Relaxed structures: Cu

The outermost plane of Cu on both faces of a (111) film of Cu was replaced by Al, Pd or Au. The film has 4 atoms in its cell. They relaxed, at the in-plane lattice that an earlier step gave it.

A (111) film of Cu, about 8 Å thick, relaxed in PBE (VASP):
4
Lattice="2.5681 0 0 -1.2841 2.2241 0 0 0 19.2907" pbc="T T F"
Cu 1.284 0.741 6.537
Cu 0 1.483 8.608
Cu 0 0 10.682
Cu 1.284 0.741 12.754

A (111) film of Cu, about 8 Å thick, with Al for the outermost Cu, relaxed in PBE (VASP):
4
Lattice="2.5681 0 0 -1.2841 2.2241 0 0 0 19.2163" pbc="T T F"
Al 1.284 0.741 6.346
Cu 0 1.483 8.533
Cu 0 0 10.683
Al 1.284 0.741 12.87

A (111) film of Cu, about 8 Å thick, with Pd for the outermost Cu, relaxed in PBE (VASP):
4
Lattice="2.5681 0 0 -1.2841 2.2241 0 0 0 19.2163" pbc="T T F"
Pd 1.284 0.741 6.357
Cu 0 1.483 8.567
Cu 0 0 10.649
Pd 1.284 0.741 12.86

A (111) film of Cu, about 8 Å thick, with Au for the outermost Cu, relaxed in PBE (VASP):
4
Lattice="2.5681 0 0 -1.2841 2.2241 0 0 0 19.2163" pbc="T T F"
Au 1.284 0.741 6.134
Cu 0 1.483 8.581
Cu 0 0 10.636
Au 1.284 0.741 13.082
